Relaxed structures: RuIr4Co3

Films of RuIr4Co3 with (110) faces were cut to different thicknesses. Each has the bulk's composition, and bare surfaces. The in-plane lattice was held at the bulk's, and all atoms relaxed.

RuIr4Co3 (P4/mmm), spin-polarized, relaxed in PBEsol:
{"group": "P4/mmm", "cell": {"a": 2.644, "c": 14.389}, "sites": [["Co", "1a", 0, 0, 0], ["Co", "2g", 0, 0, 0.2437], ["Ir", "2h", 0.5, 0.5, 0.1219], ["Ir", "2h", 0.5, 0.5, 0.368], ["Ru", "1b", 0, 0, 0.5]]}

The (110) surface of RuIr4Co3 (P4/mmm), 3.7 Å film, spin-polarized, relaxed in r2SCAN:
16
Lattice="14.4646 0 0 0 3.7984 0 0 0 14.8696" pbc="T T F"
Co 3.544 1.899 6.504
Co 10.92 1.899 6.504
Ir 1.806 0 6.552
Ir 5.281 0 6.559
Ir 9.184 0 6.559
Ir 12.659 0 6.552
Co 0 1.899 6.584
Ru 7.232 1.899 6.663
Ru 7.232 0 8.206
Co 0 0 8.286
Ir 1.806 1.899 8.318
Ir 5.281 1.899 8.311
Ir 9.184 1.899 8.311
Ir 12.659 1.899 8.318
Co 3.544 0 8.366
Co 10.92 0 8.366

The (110) surface of RuIr4Co3 (P4/mmm), 3.7 Å film, spin-polarized, relaxed in PBEsol:
16
Lattice="14.3891 0 0 0 3.7392 0 0 0 14.8696" pbc="T T F"
Ir 1.77 0 6.576
Ir 5.283 0 6.571
Ir 9.106 0 6.571
Ir 12.619 0 6.576
Co 0 1.87 6.628
Co 3.527 1.87 6.613
Ru 7.195 1.87 6.614
Co 10.862 1.87 6.613
Co 0 0 8.241
Co 3.527 0 8.257
Ru 7.195 0 8.255
Co 10.862 0 8.257
Ir 1.77 1.87 8.294
Ir 5.283 1.87 8.299
Ir 9.106 1.87 8.299
Ir 12.619 1.87 8.294

The (110) surface of RuIr4Co3 (P4/mmm), 5.6 Å film, spin-polarized, relaxed in r2SCAN (doubtful):
24
Lattice="14.4646 0 0 0 3.7984 0 0 0 16.7392" pbc="T T F"
Ir 1.778 0 6.526
Ir 5.328 0 6.545
Ir 9.137 0 6.545
Ir 12.687 0 6.526
Co 0 1.899 6.548
Co 3.567 1.899 6.541
Ru 7.232 1.899 6.535
Co 10.897 1.899 6.541
Co 0 0 8.37
Co 3.546 0 8.37
Ru 7.232 0 8.37
Co 10.919 0 8.37
Ir 1.793 1.899 8.37
Ir 5.394 1.899 8.37
Ir 9.07 1.899 8.37
Ir 12.672 1.899 8.37
Ir 1.778 0 10.213
Ir 5.328 0 10.194
Ir 9.137 0 10.194
Ir 12.687 0 10.213
Co 0 1.899 10.192
Co 3.567 1.899 10.198
Ru 7.232 1.899 10.204
Co 10.897 1.899 10.198

The (110) surface of RuIr4Co3 (P4/mmm), 5.6 Å film, spin-polarized, relaxed in PBEsol:
24
Lattice="14.3891 0 0 0 3.7392 0 0 0 16.7392" pbc="T T F"
Ru 7.195 1.87 6.534
Ir 1.745 0 6.577
Ir 5.268 0 6.566
Ir 9.121 0 6.566
Ir 12.644 0 6.577
Co 0 1.87 6.621
Co 3.535 1.87 6.631
Co 10.854 1.87 6.631
Co 0 0 8.37
Co 3.516 0 8.37
Ru 7.195 0 8.37
Co 10.873 0 8.37
Ir 1.768 1.87 8.37
Ir 5.338 1.87 8.37
Ir 9.051 1.87 8.37
Ir 12.621 1.87 8.37
Co 0 1.87 10.118
Co 3.535 1.87 10.109
Co 10.854 1.87 10.109
Ir 1.745 0 10.162
Ir 5.268 0 10.173
Ir 9.121 0 10.173
Ir 12.644 0 10.162
Ru 7.195 1.87 10.206

The (110) surface of RuIr4Co3 (P4/mmm), 7.5 Å film, spin-polarized, relaxed in r2SCAN (doubtful):
32
Lattice="14.4646 0 0 0 3.7984 0 0 0 18.6088" pbc="T T F"
Ir 1.805 0 6.506
Ir 5.285 0 6.519
Ir 9.179 0 6.519
Ir 12.659 0 6.506
Co 0 1.899 6.537
Co 3.559 1.899 6.546
Ru 7.232 1.899 6.524
Co 10.905 1.899 6.546
Ru 7.232 0 8.224
Co 0 0 8.3
Ir 1.786 1.899 8.345
Ir 12.678 1.899 8.345
Co 3.55 0 8.36
Co 10.914 0 8.36
Ir 5.389 1.899 8.352
Ir 9.076 1.899 8.352
Co 3.55 1.899 10.249
Co 10.914 1.899 10.249
Ir 1.786 0 10.264
Ir 5.389 0 10.257
Ir 9.076 0 10.257
Ir 12.678 0 10.264
Co 0 1.899 10.309
Ru 7.232 1.899 10.385
Co 0 0 12.072
Co 3.559 0 12.063
Ru 7.232 0 12.085
Co 10.905 0 12.063
Ir 1.805 1.899 12.102
Ir 5.285 1.899 12.089
Ir 9.179 1.899 12.089
Ir 12.659 1.899 12.102

The (110) surface of RuIr4Co3 (P4/mmm), 7.5 Å film, spin-polarized, relaxed in PBEsol:
32
Lattice="14.3891 0 0 0 3.7392 0 0 0 18.6088" pbc="T T F"
Ru 7.195 1.87 6.526
Ir 1.765 0 6.58
Ir 5.24 0 6.554
Ir 9.149 0 6.554
Ir 12.624 0 6.58
Co 0 1.87 6.62
Co 3.518 1.87 6.641
Co 10.871 1.87 6.641
Ru 7.195 0 8.238
Co 0 0 8.361
Co 3.531 0 8.367
Co 10.858 0 8.367
Ir 1.755 1.87 8.377
Ir 5.335 1.87 8.359
Ir 9.054 1.87 8.359
Ir 12.634 1.87 8.377
Ir 1.755 0 10.232
Ir 12.634 0 10.232
Co 0 1.87 10.248
Co 3.531 1.87 10.242
Co 10.858 1.87 10.242
Ir 5.335 0 10.25
Ir 9.054 0 10.25
Ru 7.195 1.87 10.371
Co 0 0 11.989
Co 3.518 0 11.968
Co 10.871 0 11.968
Ir 1.765 1.87 12.029
Ir 12.624 1.87 12.029
Ru 7.195 0 12.083
Ir 5.24 1.87 12.055
Ir 9.149 1.87 12.055

The (110) surface of RuIr4Co3 (P4/mmm), 9.3 Å film, spin-polarized, relaxed in r2SCAN (doubtful):
40
Lattice="14.4646 0 0 0 3.7984 0 0 0 20.4784" pbc="T T F"
Ir 1.799 0 6.461
Ir 5.31 0 6.497
Ir 9.155 0 6.497
Ir 12.666 0 6.461
Co 0 1.899 6.509
Co 3.553 1.899 6.523
Ru 7.232 1.899 6.508
Co 10.912 1.899 6.523
Co 0 0 8.258
Co 3.537 0 8.311
Ru 7.232 0 8.27
Co 10.928 0 8.311
Ir 1.779 1.899 8.336
Ir 5.372 1.899 8.336
Ir 9.093 1.899 8.336
Ir 12.686 1.899 8.336
Ir 1.785 0 10.239
Ir 5.35 0 10.239
Ir 9.115 0 10.239
Ir 12.68 0 10.239
Co 0 1.899 10.239
Co 3.55 1.899 10.239
Ru 7.232 1.899 10.239
Co 10.915 1.899 10.239
Ir 1.779 1.899 12.142
Ir 5.372 1.899 12.143
Ir 9.093 1.899 12.143
Ir 12.686 1.899 12.142
Co 0 0 12.22
Co 3.537 0 12.167
Ru 7.232 0 12.208
Co 10.928 0 12.167
Ir 1.799 0 14.018
Ir 5.31 0 13.981
Ir 9.155 0 13.981
Ir 12.666 0 14.018
Co 0 1.899 13.969
Co 3.553 1.899 13.955
Ru 7.232 1.899 13.97
Co 10.912 1.899 13.955

The (110) surface of RuIr4Co3 (P4/mmm), 9.3 Å film, spin-polarized, relaxed in PBEsol (doubtful):
40
Lattice="14.3891 0 0 0 3.7392 0 0 0 20.4784" pbc="T T F"
Ir 5.246 0 6.549
Ir 9.143 0 6.549
Ru 7.195 1.87 6.515
Ir 1.751 0 6.589
Ir 12.638 0 6.589
Co 0 1.87 6.644
Co 3.514 1.87 6.625
Co 10.875 1.87 6.625
Ru 7.195 0 8.276
Co 0 0 8.396
Co 3.52 0 8.376
Co 10.87 0 8.376
Ir 1.775 1.87 8.372
Ir 5.331 1.87 8.351
Ir 9.058 1.87 8.351
Ir 12.614 1.87 8.372
Ir 1.772 0 10.239
Ir 5.304 0 10.239
Ir 9.085 0 10.239
Ir 12.617 0 10.239
Co 0 1.87 10.239
Co 3.53 1.87 10.239
Ru 7.195 1.87 10.239
Co 10.859 1.87 10.239
Co 0 0 12.082
Co 3.52 0 12.102
Co 10.87 0 12.102
Ir 1.775 1.87 12.106
Ir 5.331 1.87 12.127
Ir 9.058 1.87 12.127
Ir 12.614 1.87 12.106
Ru 7.195 0 12.203
Co 0 1.87 13.835
Ir 1.751 0 13.89
Ir 5.246 0 13.929
Ir 9.143 0 13.929
Ir 12.638 0 13.89
Co 3.514 1.87 13.853
Co 10.875 1.87 13.853
Ru 7.195 1.87 13.964
